Relaxed structures: RhZn2Ga

Biaxial strain was applied to RhZn2Ga in the (001) plane. Positive strain is tensile. Indices refer to the conventional cell of the ordered crystal (P21/m). The atoms and the rest of the lattice relaxed, so that the only stress is the imposed one.

RhZn2Ga (P21/m), relaxed in PBEsol (GPAW):
{"group": "P2_1/m", "cell": {"a": 5.169, "b": 4.135, "c": 5.281, "beta": 100.05}, "sites": [["Ga", "2e", 0.3254, 0.25, 0.9463], ["Rh", "2e", 0.1894, 0.75, 0.1715], ["Zn", "2e", 0.1044, 0.75, 0.6572], ["Zn", "2e", 0.3801, 0.25, 0.4577]]}

RhZn2Ga (P21/m), -1% biaxial strain in the (001) plane, relaxed in r2SCAN (VASP):
{"group": "P2_1/m", "cell": {"a": 5.145, "b": 4.092, "c": 5.341, "beta": 99.44}, "sites": [["Ga", "2e", 0.3277, 0.25, 0.9482], ["Rh", "2e", 0.1887, 0.75, 0.1736], ["Zn", "2e", 0.1081, 0.75, 0.6603], ["Zn", "2e", 0.3759, 0.25, 0.4614]]}

RhZn2Ga (P21/m), -1% biaxial strain in the (001) plane, relaxed in PBEsol (GPAW):
{"group": "P2_1/m", "cell": {"a": 5.117, "b": 4.093, "c": 5.315, "beta": 99.43}, "sites": [["Ga", "2e", 0.3269, 0.25, 0.9464], ["Rh", "2e", 0.1879, 0.75, 0.1731], ["Zn", "2e", 0.1071, 0.75, 0.659], ["Zn", "2e", 0.3783, 0.25, 0.4581]]}

RhZn2Ga (P21/m), -0.5% biaxial strain in the (001) plane, relaxed in r2SCAN (VASP):
{"group": "P2_1/m", "cell": {"a": 5.171, "b": 4.113, "c": 5.323, "beta": 99.71}, "sites": [["Ga", "2e", 0.3267, 0.25, 0.9481], ["Rh", "2e", 0.1897, 0.75, 0.1729], ["Zn", "2e", 0.1066, 0.75, 0.6595], ["Zn", "2e", 0.3768, 0.25, 0.4609]]}

RhZn2Ga (P21/m), -0.5% biaxial strain in the (001) plane, relaxed in PBEsol (GPAW):
{"group": "P2_1/m", "cell": {"a": 5.143, "b": 4.114, "c": 5.297, "beta": 99.75}, "sites": [["Ga", "2e", 0.3262, 0.25, 0.9463], ["Rh", "2e", 0.1886, 0.75, 0.1723], ["Zn", "2e", 0.1057, 0.75, 0.6581], ["Zn", "2e", 0.3792, 0.25, 0.4578]]}

RhZn2Ga (P21/m), +0.5% biaxial strain in the (001) plane, relaxed in r2SCAN (VASP):
{"group": "P2_1/m", "cell": {"a": 5.223, "b": 4.154, "c": 5.291, "beta": 100.21}, "sites": [["Ga", "2e", 0.325, 0.25, 0.9474], ["Rh", "2e", 0.1916, 0.75, 0.1715], ["Zn", "2e", 0.1029, 0.75, 0.6578], ["Zn", "2e", 0.379, 0.25, 0.4594]]}

RhZn2Ga (P21/m), +0.5% biaxial strain in the (001) plane, relaxed in PBEsol (GPAW):
{"group": "P2_1/m", "cell": {"a": 5.195, "b": 4.155, "c": 5.265, "beta": 100.32}, "sites": [["Ga", "2e", 0.3247, 0.25, 0.9465], ["Rh", "2e", 0.1902, 0.75, 0.1709], ["Zn", "2e", 0.1031, 0.75, 0.6565], ["Zn", "2e", 0.3808, 0.25, 0.4579]]}

RhZn2Ga (P21/m), +1% biaxial strain in the (001) plane, relaxed in r2SCAN (VASP):
{"group": "P2_1/m", "cell": {"a": 5.249, "b": 4.175, "c": 5.276, "beta": 100.44}, "sites": [["Ga", "2e", 0.3239, 0.25, 0.9478], ["Rh", "2e", 0.1926, 0.75, 0.1712], ["Zn", "2e", 0.1017, 0.75, 0.6572], ["Zn", "2e", 0.3797, 0.25, 0.4601]]}

RhZn2Ga (P21/m), +1% biaxial strain in the (001) plane, relaxed in PBEsol (GPAW):
{"group": "P2_1/m", "cell": {"a": 5.221, "b": 4.176, "c": 5.25, "beta": 100.6}, "sites": [["Ga", "2e", 0.3238, 0.25, 0.9463], ["Rh", "2e", 0.191, 0.75, 0.1702], ["Zn", "2e", 0.1019, 0.75, 0.6556], ["Zn", "2e", 0.3816, 0.25, 0.4576]]}

RhZn2Ga (P21/m), +1% biaxial strain in the (001) plane, other dimensions held, relaxed in r2SCAN (VASP):
{"group": "P2_1/m", "cell": {"a": 5.249, "b": 4.175, "c": 5.308, "beta": 100.07}, "sites": [["Ga", "2e", 0.3238, 0.25, 0.9482], ["Rh", "2e", 0.1932, 0.75, 0.1722], ["Zn", "2e", 0.1015, 0.75, 0.658], ["Zn", "2e", 0.3795, 0.25, 0.4605]]}

RhZn2Ga (P21/m), +1% biaxial strain in the (001) plane, other dimensions held, relaxed in PBEsol (GPAW):
{"group": "P2_1/m", "cell": {"a": 5.22, "b": 4.176, "c": 5.282, "beta": 100.15}, "sites": [["Ga", "2e", 0.3236, 0.25, 0.9472], ["Rh", "2e", 0.1915, 0.75, 0.1716], ["Zn", "2e", 0.1018, 0.75, 0.6571], ["Zn", "2e", 0.3812, 0.25, 0.4584]]}
